Relaxed structures: Cu2O

In Cu2O, one Cu atom in 16 was replaced by Ga, Sn or Pt. All runs used one cell of 24 atoms, in which the atoms and the lattice relaxed.

Ga substituting for Cu in Cu2O (Pn-3m), 1 in 16, relaxed in r2SCAN (doubtful):
{"group": "R-3m", "cell": {"a": 11.506, "c": 8.18}, "sites": [["Cu", "9d", 0, 0.5, 0.5], ["Cu", "18g", 0, 0.2444, 0.5], ["Cu", "18h", 0.0838, 0.1676, 0.1404], ["Ga", "3b", 0, 0, 0.5], ["O", "6c", 0, 0, 0.2324], ["O", "18h", 0.0073, 0.5037, 0.2735]]}

Ga substituting for Cu in Cu2O (Pn-3m), 1 in 16, relaxed in PBEsol:
{"group": "R-3m", "cell": {"a": 11.279, "c": 8.317}, "sites": [["Cu", "9d", 0, 0.5, 0.5], ["Cu", "18g", 0, 0.2466, 0.5], ["Cu", "18h", 0.0834, 0.1668, 0.1391], ["Ga", "3b", 0, 0, 0.5], ["O", "6c", 0, 0, 0.239], ["O", "18h", 0.008, 0.504, 0.278]]}

Sn substituting for Cu in Cu2O (Pn-3m), 1 in 16, relaxed in r2SCAN:
{"group": "R-3m", "cell": {"a": 11.71, "c": 8.09}, "sites": [["Cu", "9d", 0, 0.5, 0.5], ["Cu", "18g", 0, 0.2438, 0.5], ["Cu", "18h", 0.0841, 0.1683, 0.135], ["O", "6c", 0, 0, 0.2181], ["O", "18h", 0.0066, 0.5033, 0.2711], ["Sn", "3b", 0, 0, 0.5]]}

Sn substituting for Cu in Cu2O (Pn-3m), 1 in 16, relaxed in PBEsol:
{"group": "R-3m", "cell": {"a": 11.452, "c": 8.266}, "sites": [["Cu", "9d", 0, 0.5, 0.5], ["Cu", "18g", 0, 0.2477, 0.5], ["Cu", "18h", 0.0839, 0.1679, 0.1342], ["O", "6c", 0, 0, 0.2257], ["O", "18h", 0.0079, 0.5039, 0.2763], ["Sn", "3b", 0, 0, 0.5]]}

Pt substituting for Cu in Cu2O (Pn-3m), 1 in 16, relaxed in r2SCAN:
{"group": "R-3m", "cell": {"a": 11.847, "c": 7.649}, "sites": [["Cu", "9d", 0, 0.5, 0.5], ["Cu", "18g", 0, 0.236, 0.5], ["Cu", "18h", 0.0842, 0.1684, 0.1528], ["O", "6c", 0, 0, 0.2342], ["O", "18h", 0.0036, 0.5018, 0.2604], ["Pt", "3b", 0, 0, 0.5]]}

Pt substituting for Cu in Cu2O (Pn-3m), 1 in 16, relaxed in PBEsol:
{"group": "R-3m", "cell": {"a": 11.728, "c": 7.672}, "sites": [["Cu", "9d", 0, 0.5, 0.5], ["Cu", "18g", 0, 0.2362, 0.5], ["Cu", "18h", 0.0841, 0.1682, 0.1528], ["O", "6c", 0, 0, 0.2375], ["O", "18h", 0.0035, 0.5018, 0.2625], ["Pt", "3b", 0, 0, 0.5]]}
